Relaxed structures: Ni3Sn2Sb2

A uniaxial stress strained Ni3Sn2Sb2 along [001]. Positive strain is tensile. Indices refer to the conventional cell of the ordered crystal (C2/m). The atoms and the rest of the lattice relaxed, so that the only stress is the imposed one.

Ni3Sn2Sb2 (C2/m), -3% uniaxial strain along [001], relaxed in LDA:
{"group": "C2/m", "cell": {"a": 12.085, "b": 4.053, "c": 5.014, "beta": 102.49}, "sites": [["Ni", "2a", 0, 0, 0], ["Ni", "4i", 0.2208, 0, 0.3294], ["Sb", "4i", 0.1707, 0, 0.8052], ["Sn", "4i", 0.0718, 0.5, 0.3058]]}

Ni3Sn2Sb2 (C2/m), -3% uniaxial strain along [001], relaxed in r2SCAN:
{"group": "C2/m", "cell": {"a": 12.264, "b": 4.117, "c": 5.082, "beta": 102.1}, "sites": [["Ni", "2a", 0, 0, 0], ["Ni", "4i", 0.2209, 0, 0.3284], ["Sb", "4i", 0.1717, 0, 0.8064], ["Sn", "4i", 0.0712, 0.5, 0.3058]]}

Ni3Sn2Sb2 (C2/m), -1.5% uniaxial strain along [001], relaxed in LDA:
{"group": "C2/m", "cell": {"a": 12.055, "b": 4.021, "c": 5.092, "beta": 102.5}, "sites": [["Ni", "2a", 0, 0, 0], ["Ni", "4i", 0.2203, 0, 0.3292], ["Sb", "4i", 0.1711, 0, 0.8062], ["Sn", "4i", 0.0716, 0.5, 0.3064]]}

Ni3Sn2Sb2 (C2/m), -1.5% uniaxial strain along [001], relaxed in r2SCAN:
{"group": "C2/m", "cell": {"a": 12.234, "b": 4.085, "c": 5.161, "beta": 102.08}, "sites": [["Ni", "2a", 0, 0, 0], ["Ni", "4i", 0.2203, 0, 0.3281], ["Sb", "4i", 0.1721, 0, 0.8074], ["Sn", "4i", 0.071, 0.5, 0.3064]]}

Ni3Sn2Sb2 (C2/m), +1.5% uniaxial strain along [001], relaxed in LDA:
{"group": "C2/m", "cell": {"a": 12.002, "b": 3.961, "c": 5.247, "beta": 102.67}, "sites": [["Ni", "2a", 0, 0, 0], ["Ni", "4i", 0.2201, 0, 0.3297], ["Sb", "4i", 0.1716, 0, 0.8087], ["Sn", "4i", 0.0712, 0.5, 0.3083]]}

Ni3Sn2Sb2 (C2/m), +1.5% uniaxial strain along [001], relaxed in r2SCAN:
{"group": "C2/m", "cell": {"a": 12.186, "b": 4.023, "c": 5.318, "beta": 102.18}, "sites": [["Ni", "2a", 0, 0, 0], ["Ni", "4i", 0.2203, 0, 0.3282], ["Sb", "4i", 0.1727, 0, 0.81], ["Sn", "4i", 0.0708, 0.5, 0.3085]]}

Ni3Sn2Sb2 (C2/m), +3% uniaxial strain along [001], relaxed in LDA:
{"group": "C2/m", "cell": {"a": 11.978, "b": 3.932, "c": 5.324, "beta": 102.85}, "sites": [["Ni", "2a", 0, 0, 0], ["Ni", "4i", 0.2204, 0, 0.3298], ["Sb", "4i", 0.1717, 0, 0.8101], ["Sn", "4i", 0.0712, 0.5, 0.3095]]}

Ni3Sn2Sb2 (C2/m), +3% uniaxial strain along [001], relaxed in r2SCAN:
{"group": "C2/m", "cell": {"a": 12.166, "b": 3.993, "c": 5.397, "beta": 102.32}, "sites": [["Ni", "2a", 0, 0, 0], ["Ni", "4i", 0.2208, 0, 0.3283], ["Sb", "4i", 0.1728, 0, 0.8119], ["Sn", "4i", 0.0708, 0.5, 0.3098]]}

Ni3Sn2Sb2 (C2/m), +3% uniaxial strain along [001], other dimensions held, relaxed in LDA:
{"group": "C2/m", "cell": {"a": 12.044, "b": 3.991, "c": 5.324, "beta": 102.92}, "sites": [["Ni", "2a", 0, 0, 0], ["Ni", "4i", 0.2208, 0, 0.3293], ["Sb", "4i", 0.172, 0, 0.8098], ["Sn", "4i", 0.0717, 0.5, 0.3085]]}

Ni3Sn2Sb2 (C2/m), +3% uniaxial strain along [001], other dimensions held, relaxed in r2SCAN:
{"group": "C2/m", "cell": {"a": 12.225, "b": 4.054, "c": 5.397, "beta": 102.46}, "sites": [["Ni", "2a", 0, 0, 0], ["Ni", "4i", 0.2212, 0, 0.3275], ["Sb", "4i", 0.173, 0, 0.8115], ["Sn", "4i", 0.0713, 0.5, 0.309]]}
